Relaxed structures: Sn3CdSSe3

In Sn3CdSSe3, every Cd atom was replaced by Mg or Zn. Each began in the structure of Sn3CdSSe3, and the atoms and the lattice relaxed within its symmetry.

Sn3CdSSe3 (R3m), relaxed in PBEsol (our DFT code):
{"group": "R3m", "cell": {"a": 4.131, "c": 40.073}, "sites": [["Cd", "3a", 0, 0, 0.997], ["S", "3a", 0, 0, 0.6294], ["Se", "3a", 0, 0, 0.124], ["Se", "3a", 0, 0, 0.3695], ["Se", "3a", 0, 0, 0.8783], ["Sn", "3a", 0, 0, 0.2548], ["Sn", "3a", 0, 0, 0.5006], ["Sn", "3a", 0, 0, 0.7464]]}

Sn3CdSSe3 (R3m), relaxed in LDA (VASP):
{"group": "R3m", "cell": {"a": 4.101, "c": 39.714}, "sites": [["Cd", "3a", 0, 0, 0.0028], ["S", "3a", 0, 0, 0.3707], ["Se", "3a", 0, 0, 0.1217], ["Se", "3a", 0, 0, 0.6307], ["Se", "3a", 0, 0, 0.8762], ["Sn", "3a", 0, 0, 0.2535], ["Sn", "3a", 0, 0, 0.4993], ["Sn", "3a", 0, 0, 0.7451]]}

Sn3CdSSe3 (R3m), relaxed in vdW-DF2 (VASP) (doubtful: the cell's symmetry or starting geometry may have kept it from a lower structure):
{"group": "R3m", "cell": {"a": 4.344, "c": 44.642}, "sites": [["Cd", "3a", 0, 0, 0.9955], ["S", "3a", 0, 0, 0.3767], ["Se", "3a", 0, 0, 0.1268], ["Se", "3a", 0, 0, 0.6357], ["Se", "3a", 0, 0, 0.8806], ["Sn", "3a", 0, 0, 0.2489], ["Sn", "3a", 0, 0, 0.4948], ["Sn", "3a", 0, 0, 0.7409]]}

Sn3CdSSe3 (R3m), relaxed in mBEEF (VASP):
{"group": "R3m", "cell": {"a": 4.162, "c": 43.295}, "sites": [["Cd", "3a", 0, 0, 0.99], ["S", "3a", 0, 0, 0.6348], ["Se", "3a", 0, 0, 0.1283], ["Se", "3a", 0, 0, 0.3755], ["Se", "3a", 0, 0, 0.8813], ["Sn", "3a", 0, 0, 0.2497], ["Sn", "3a", 0, 0, 0.4965], ["Sn", "3a", 0, 0, 0.7437]]}

Sn3CdSSe3 (R3m), relaxed in r2SCAN (VASP):
{"group": "R3m", "cell": {"a": 4.169, "c": 41.083}, "sites": [["Cd", "3a", 0, 0, 0.9946], ["S", "3a", 0, 0, 0.6315], ["Se", "3a", 0, 0, 0.1257], ["Se", "3a", 0, 0, 0.3717], ["Se", "3a", 0, 0, 0.8797], ["Sn", "3a", 0, 0, 0.2529], ["Sn", "3a", 0, 0, 0.4988], ["Sn", "3a", 0, 0, 0.7451]]}

Sn3CdSSe3 (R3m), relaxed in HISS (our DFT code):
{"group": "R3m", "cell": {"a": 4.135, "c": 43.2}, "sites": [["Cd", "3a", 0, 0, 0.9902], ["S", "3a", 0, 0, 0.6357], ["Se", "3a", 0, 0, 0.1281], ["Se", "3a", 0, 0, 0.3749], ["Se", "3a", 0, 0, 0.8819], ["Sn", "3a", 0, 0, 0.2502], ["Sn", "3a", 0, 0, 0.4962], ["Sn", "3a", 0, 0, 0.7429]]}

Sn3CdSSe3 (R3m), relaxed in HSE06 (our DFT code) (doubtful: the cells may differ in a second way, such as a distortion that only some of them made, so their differences needn't come from the stated change):
{"group": "R3m", "cell": {"a": 4.171, "c": 40.632}, "sites": [["Cd", "3a", 0, 0, 0.9984], ["S", "3a", 0, 0, 0.6283], ["Se", "3a", 0, 0, 0.1233], ["Se", "3a", 0, 0, 0.369], ["Se", "3a", 0, 0, 0.8774], ["Sn", "3a", 0, 0, 0.2552], ["Sn", "3a", 0, 0, 0.5012], ["Sn", "3a", 0, 0, 0.7472]]}

Sn3MgSSe3 (R3m), relaxed in vdW-DF2 (VASP) (doubtful: the cell's symmetry or starting geometry may have kept it from a lower structure):
{"group": "R3m", "cell": {"a": 4.276, "c": 44.793}, "sites": [["Mg", "3a", 0, 0, 0.9945], ["S", "3a", 0, 0, 0.3746], ["Se", "3a", 0, 0, 0.126], ["Se", "3a", 0, 0, 0.6392], ["Se", "3a", 0, 0, 0.8809], ["Sn", "3a", 0, 0, 0.2498], ["Sn", "3a", 0, 0, 0.4947], ["Sn", "3a", 0, 0, 0.7401]]}

Sn3MgSSe3 (R3m), relaxed in r2SCAN (VASP):
{"group": "R3m", "cell": {"a": 4.114, "c": 41.471}, "sites": [["Mg", "3a", 0, 0, 0.0058], ["S", "3a", 0, 0, 0.3653], ["Se", "3a", 0, 0, 0.1201], ["Se", "3a", 0, 0, 0.6297], ["Se", "3a", 0, 0, 0.8748], ["Sn", "3a", 0, 0, 0.2559], ["Sn", "3a", 0, 0, 0.5016], ["Sn", "3a", 0, 0, 0.7469]]}

Sn3MgSSe3 (R3m), relaxed in HSE06 (our DFT code):
{"group": "R3m", "cell": {"a": 4.115, "c": 41.41}, "sites": [["Mg", "3a", 0, 0, 0.994], ["S", "3a", 0, 0, 0.6347], ["Se", "3a", 0, 0, 0.1254], ["Se", "3a", 0, 0, 0.3705], ["Se", "3a", 0, 0, 0.8801], ["Sn", "3a", 0, 0, 0.2531], ["Sn", "3a", 0, 0, 0.4983], ["Sn", "3a", 0, 0, 0.744]]}

Sn3ZnSSe3 (R3m), unstable to distortion according to a learned potential, relaxed in LDA (VASP):
{"group": "R3m", "cell": {"a": 4.011, "c": 39.585}, "sites": [["S", "3a", 0, 0, 0.6322], ["Se", "3a", 0, 0, 0.122], ["Se", "3a", 0, 0, 0.3646], ["Se", "3a", 0, 0, 0.8792], ["Sn", "3a", 0, 0, 0.2579], ["Sn", "3a", 0, 0, 0.5012], ["Sn", "3a", 0, 0, 0.7444], ["Zn", "3a", 0, 0, 0.9984]]}

Sn3ZnSSe3 (R3m), unstable to distortion according to a learned potential, relaxed in vdW-DF2 (VASP) (doubtful: it relaxed to a cell whose proportions differ from the given one's by over 8%):
{"group": "R3m", "cell": {"a": 4.135, "c": 51.01}, "sites": [["S", "3a", 0, 0, 0.3575], ["Se", "3a", 0, 0, 0.1148], ["Se", "3a", 0, 0, 0.6247], ["Se", "3a", 0, 0, 0.8697], ["Sn", "3a", 0, 0, 0.2609], ["Sn", "3a", 0, 0, 0.5059], ["Sn", "3a", 0, 0, 0.7508], ["Zn", "3a", 0, 0, 0.0157]]}

Sn3MgSSe3 (R3m), held on the lattice of Sn3CdSSe3, relaxed in PBEsol (our DFT code):
{"group": "R3m", "cell": {"a": 4.127, "c": 40.11}, "sites": [["Mg", "3a", 0, 0, 0.9966], ["S", "3a", 0, 0, 0.6319], ["Se", "3a", 0, 0, 0.1238], ["Se", "3a", 0, 0, 0.3683], ["Se", "3a", 0, 0, 0.8787], ["Sn", "3a", 0, 0, 0.2548], ["Sn", "3a", 0, 0, 0.5002], ["Sn", "3a", 0, 0, 0.7457]]}

Sn3MgSSe3 (R3m), held on the lattice of Sn3CdSSe3, relaxed in vdW-DF2 (VASP) (doubtful: it relaxed to a cell whose proportions differ from the given one's by over 8%):
{"group": "R3m", "cell": {"a": 4.317, "c": 45.491}, "sites": [["Mg", "3a", 0, 0, 0.9879], ["S", "3a", 0, 0, 0.6399], ["Se", "3a", 0, 0, 0.1286], ["Se", "3a", 0, 0, 0.374], ["Se", "3a", 0, 0, 0.8831], ["Sn", "3a", 0, 0, 0.25], ["Sn", "3a", 0, 0, 0.4954], ["Sn", "3a", 0, 0, 0.7411]]}

Sn3MgSSe3 (R3m), held on the lattice of Sn3CdSSe3, relaxed in r2SCAN (VASP):
{"group": "R3m", "cell": {"a": 4.167, "c": 41.079}, "sites": [["Mg", "3a", 0, 0, 0.006], ["S", "3a", 0, 0, 0.3652], ["Se", "3a", 0, 0, 0.1199], ["Se", "3a", 0, 0, 0.6295], ["Se", "3a", 0, 0, 0.8746], ["Sn", "3a", 0, 0, 0.256], ["Sn", "3a", 0, 0, 0.5018], ["Sn", "3a", 0, 0, 0.747]]}

Sn3MgSSe3 (R3m), held on the lattice of Sn3CdSSe3, relaxed in HSE06 (our DFT code):
{"group": "R3m", "cell": {"a": 4.16, "c": 41.728}, "sites": [["Mg", "3a", 0, 0, 0.9926], ["S", "3a", 0, 0, 0.6358], ["Se", "3a", 0, 0, 0.1262], ["Se", "3a", 0, 0, 0.3717], ["Se", "3a", 0, 0, 0.8807], ["Sn", "3a", 0, 0, 0.2522], ["Sn", "3a", 0, 0, 0.4974], ["Sn", "3a", 0, 0, 0.7434]]}
